Relaxed structures: Ag4In

In Ag4In, a fraction x of the Ag atoms was replaced by Cu. Every composition used one cell of 5 atoms with 4 of these sites, and the atoms and the lattice relaxed.

Ag4In (I4/m), relaxed in SG4 (VASP):
{"group": "I4/m", "cell": {"a": 6.507, "c": 4.137}, "sites": [["Ag", "8h", 0.1007, 0.6972, 0.5], ["In", "2a", 0, 0, 0]]}

Ag4In (I4/m), relaxed in r2SCAN+D4 (our DFT code):
{"group": "I4/m", "cell": {"a": 6.551, "c": 4.164}, "sites": [["Ag", "8h", 0.1009, 0.6973, 0.5], ["In", "2a", 0, 0, 0]]}

CuAg3In (Cm), relaxed in PBEsol (our DFT code):
{"group": "Cm", "cell": {"a": 9.128, "b": 3.94, "c": 6.462, "beta": 134.78}, "sites": [["Ag", "2a", 0.1017, 0.5, 0.7926], ["Ag", "2a", 0.3031, 0.5, 0.4102], ["Ag", "2a", 0.4044, 0, 0.2075], ["Cu", "2a", 0.1951, 0, 0.5932], ["In", "2a", 0.4957, 0.5, 0.9964]]}

CuAg3In (Cm), relaxed in r2SCAN+D4 (our DFT code):
{"group": "Cm", "cell": {"a": 9.31, "b": 3.859, "c": 6.58, "beta": 134.87}, "sites": [["Ag", "2a", 0.1086, 0.5, 0.8084], ["Ag", "2a", 0.1894, 0, 0.5851], ["Ag", "2a", 0.3064, 0.5, 0.4], ["Cu", "2a", 0.3969, 0, 0.2006], ["In", "2a", 0.4987, 0.5, 0.0059]]}

Cu2Ag2In (Cm), relaxed in PBEsol (our DFT code):
{"group": "Cm", "cell": {"a": 8.304, "b": 4.138, "c": 5.786, "beta": 129.32}, "sites": [["Ag", "2a", 0.1979, 0, 0.5983], ["Ag", "2a", 0.4088, 0, 0.2294], ["Cu", "2a", 0.1072, 0.5, 0.8141], ["Cu", "2a", 0.2934, 0.5, 0.3831], ["In", "2a", 0.4927, 0.5, 0.9752]]}

Cu2Ag2In (Cm), relaxed in SG4 (VASP):
{"group": "Cm", "cell": {"a": 8.313, "b": 4.137, "c": 5.795, "beta": 129.4}, "sites": [["Ag", "2a", 0.198, 0, 0.5987], ["Ag", "2a", 0.4085, 0, 0.228], ["Cu", "2a", 0.1061, 0.5, 0.8124], ["Cu", "2a", 0.2941, 0.5, 0.3842], ["In", "2a", 0.4932, 0.5, 0.9767]]}

Cu2Ag2In (Cm), relaxed in r2SCAN+D4 (our DFT code):
{"group": "Cm", "cell": {"a": 8.187, "b": 4.224, "c": 5.663, "beta": 127.46}, "sites": [["Ag", "2a", 0.1982, 0, 0.5986], ["Ag", "2a", 0.4105, 0, 0.2336], ["Cu", "2a", 0.1089, 0.5, 0.8182], ["Cu", "2a", 0.2907, 0.5, 0.3783], ["In", "2a", 0.4918, 0.5, 0.9713]]}

Cu2Ag2In (Cm), relaxed in HSE06 (our DFT code):
{"group": "Cm", "cell": {"a": 8.163, "b": 4.336, "c": 5.628, "beta": 125.59}, "sites": [["Ag", "2a", 0.1993, 0, 0.5985], ["Ag", "2a", 0.4097, 0, 0.2319], ["Cu", "2a", 0.108, 0.5, 0.8165], ["Cu", "2a", 0.2915, 0.5, 0.3807], ["In", "2a", 0.4915, 0.5, 0.9724]]}

Cu3AgIn (Cm), relaxed in PBEsol (our DFT code):
{"group": "Cm", "cell": {"a": 8.326, "b": 3.94, "c": 5.842, "beta": 131.81}, "sites": [["Ag", "2a", 0.3054, 0.5, 0.3975], ["Cu", "2a", 0.093, 0.5, 0.7759], ["Cu", "2a", 0.2041, 0, 0.6185], ["Cu", "2a", 0.4006, 0, 0.2034], ["In", "2a", 0.497, 0.5, 0.0047]]}

Cu3AgIn (Cm), relaxed in r2SCAN+D4 (our DFT code):
{"group": "Cm", "cell": {"a": 8.039, "b": 4.069, "c": 5.62, "beta": 128.62}, "sites": [["Ag", "2a", 0.3029, 0.5, 0.3926], ["Cu", "2a", 0.0877, 0.5, 0.7679], ["Cu", "2a", 0.2098, 0, 0.6285], ["Cu", "2a", 0.4012, 0, 0.2034], ["In", "2a", 0.4983, 0.5, 0.0075]]}

Cu4In (I4/m), relaxed in r2SCAN (our DFT code):
{"group": "I4/m", "cell": {"a": 6.015, "c": 3.692}, "sites": [["Cu", "8h", 0.0959, 0.6887, 0.5], ["In", "2a", 0, 0, 0]]}

Cu4In (I4/m), relaxed in PBEsol (our DFT code):
{"group": "I4/m", "cell": {"a": 5.987, "c": 3.672}, "sites": [["Cu", "8h", 0.0962, 0.6889, 0.5], ["In", "2a", 0, 0, 0]]}

Cu4In (I4/m), relaxed in SG4 (VASP):
{"group": "I4/m", "cell": {"a": 5.993, "c": 3.682}, "sites": [["Cu", "8h", 0.0961, 0.6893, 0.5], ["In", "2a", 0, 0, 0]]}

Cu4In (I4/m), relaxed in r2SCAN+D4 (our DFT code):
{"group": "I4/m", "cell": {"a": 5.989, "c": 3.674}, "sites": [["Cu", "8h", 0.0961, 0.6889, 0.5], ["In", "2a", 0, 0, 0]]}
